Relaxed structures: Zn8S7Se

The amount of Al in Zn8S7Se was varied, by putting it in place of one Zn atom (site 2 of 8) in cells of 32 and 16 atoms. In each cell the atoms and the lattice relaxed.

Zn8S7Se (Pm), relaxed in PBE (Quantum ESPRESSO):
{"group": "Pm", "cell": {"a": 6.698, "b": 3.867, "c": 12.686, "beta": 90.0}, "sites": [["S", "1a", 0.3344, 0, 0.5628], ["S", "1a", 0.6682, 0, 0.8107], ["S", "1a", 0.6688, 0, 0.3137], ["S", "1b", 0.1645, 0.5, 0.3164], ["S", "1b", 0.1653, 0.5, 0.8089], ["S", "1b", 0.8323, 0.5, 0.5622], ["S", "1b", 0.8329, 0.5, 0.0627], ["Se", "1a", 0.3337, 0, 0.0638], ["Zn", "1a", 0.3329, 0, 0.258], ["Zn", "1a", 0.3344, 0, 0.7494], ["Zn", "1a", 0.6674, 0, 0.5001], ["Zn", "1a", 0.676, 0, 0.9968], ["Zn", "1b", 0.157, 0.5, 0.9942], ["Zn", "1b", 0.166, 0.5, 0.5025], ["Zn", "1b", 0.8324, 0.5, 0.7479], ["Zn", "1b", 0.8338, 0.5, 0.2501]]}

Al substituting for Zn (site 2 of 8) in Zn8S7Se (Pm), 6.25% Al, relaxed in PBE (Quantum ESPRESSO):
32
Lattice="-6.7374 -3.8925 0.0019 6.7374 -3.8925 -0.0019 -0.0037 3.8925 12.7085" pbc="T T T"
Zn -2.173 -3.884 0.013
Zn 4.565 -3.901 0.011
Zn 1.045 -1.946 0.038
Zn 1.057 -5.839 0.055
S 1.112 -5.839 2.42
S -2.217 -3.853 2.433
S 4.52 -3.931 2.431
S 1.068 -1.946 2.447
Zn -1.096 -5.839 3.233
Zn -4.508 -3.861 3.218
Zn 2.229 -3.924 3.216
Al -1.13 -1.946 3.18
S -1.133 -1.946 5.494
S 2.242 -3.9 5.568
S 5.614 -1.946 5.576
S 2.242 0.008 5.568
Zn -2.258 -3.912 6.35
Zn 1.14 -1.946 6.325
Zn -2.258 0.02 6.35
Zn -5.62 -1.946 6.358
S 1.106 -1.946 8.685
S -2.23 -0.007 8.712
S 4.507 0.007 8.71
S 1.112 1.946 8.708
Zn -4.491 0.003 9.427
Zn 2.246 -0.003 9.425
Zn -1.119 -1.946 9.527
Zn -1.124 1.946 9.502
S -1.132 -1.946 11.924
Se -4.489 -0.001 11.914
Se 2.249 0.001 11.912
S -1.133 1.946 11.899

Al substituting for Zn (site 2 of 8) in Zn8S7Se (Pm), 12.5% Al, relaxed in PBE (Quantum ESPRESSO):
16
Lattice="0 -3.9475 0 -6.7352 0 -0.0067 -0.0128 0 -12.6297" pbc="T T T"
Zn -5.709 -1.974 -12.602
Zn -2.176 0 -12.628
S -5.687 -1.974 -10.199
S -2.191 0 -10.184
Al -1.144 -1.974 -9.475
Zn -4.553 0 -9.441
S -1.117 -1.974 -7.16
S -4.508 0 -7.085
Zn -5.588 -1.974 -6.32
Zn -2.257 0 -6.347
S -5.608 -1.974 -3.971
S -2.211 0 -3.982
Zn -4.481 0 -3.266
Zn -1.119 -1.974 -3.19
S -1.147 -1.974 -0.789
Se -4.494 0 -0.767
